Cubic NbLiCu4 from first principles

This crystal was modelled from NbPdCu4 (F-43m) by replacing Pd by Li.

How was it computed?
The geometry is from r2SCAN (our DFT code, 500 eV cutoff) under symmetry constraints. Values from the hybrid HSE06 (our DFT code) follow a separate relaxation.

Computing times, on virtual CPUs of a shared AMD EPYC server
Method | k-points | One run
r2SCAN (our DFT code) | 9×9×9 | 26 s on 1 CPU
r2SCAN+SOC (our DFT code) | 9×9×9 | 65 s on 1 CPU
MS1 (VASP) | 9×9×9 | not given
HSE06 (our DFT code) | 7×7×7 | 46 s on 4 CPUs
PBEsol+DMFT (w2dynamics) | 16×16×16 | not given
One run is the wall time to compute the 6-atom cell from scratch, at fixed geometry with those k-points, plus any analysis of its bands, orbitals and charges, which differs between methods. DMFT's k-points and times are for primitive cells, which can have fewer atoms, and one run covers its bands and all the iterations of its loop.

The plasma energy is the unscreened one, from the bands' slopes on the Fermi surface, which was sampled on a fine grid of its own, and not on the k-mesh. It is not the plasmon's energy, which is shifted by transitions between bands. Among metals that have been measured, Drude fits to optical data mostly come within 10% of such values for simple and noble metals. They are up to about 40% lower for transition metals and their compounds, and lower still for strongly correlated ones. The resistivity is only the part that phonons cause in a perfect, ordered crystal, by the Boltzmann equation with harmonic phonons and no thermal expansion. In tests, half of 74 compounds measured 1.1 to 2 times r2SCAN's value, or 1.2 to 2.1 times PBEsol's, in part from their defects. A quarter measured more, carbides often several times as much, and a few about a third less than was computed. With a mean free path under about 3 nm a real metal's resistivity begins to saturate. That is left out, and may be why PBEsol puts titanium's and vanadium's about 25% high. Vanadium's is 60% high in r2SCAN, which makes its coupling too strong. HSE06 tends to make a metal's bands too wide and its moments too large, so a GGA is often nearer to measurement.

Where are the atoms?
The crystal is cubic (F-43m). Its primitive cell in POSCAR format:
NbLiCu4
1.0
0 3.4001 3.4001
3.4001 0 3.4001
3.4001 3.4001 0
Cu Nb Li
4 1 1
Direct
0.3754 0.8739 0.3754
0.3754 0.3754 0.8739
0.3754 0.3754 0.3754
0.8739 0.3754 0.3754
0 0 0
0.75 0.75 0.75

What is known of its stability?
At 0 K, r2SCAN finds no imaginary vibration in a supercell of 162 atoms. In r2SCAN it is unstable against its elements.

What does the calculation predict?
Property | r2SCAN | HSE06
Formation energy (eV/atom) | 0.135 | 0.227
Volume per atom (Å³) | 13.10 | 13.43
Resistivity from phonons at 300 K (mean over directions), in μΩ cm | 60.4 | n/a
Drude plasma energy (mean over directions), in eV | 3.14 | n/a

It has no band gap in r2SCAN, and the states at the Fermi level are mainly Nb d and Cu d. It has none in HSE06 either. Dynamical mean-field theory (PBEsol+DMFT in w2dynamics; U = 3 eV and J = 0.48 eV on Nb d) describes the paramagnet at 600 K. Such results depend on U and J. The paramagnet is a Fermi liquid. It has a mass enhancement of 1.2 and no large unscreened d moment.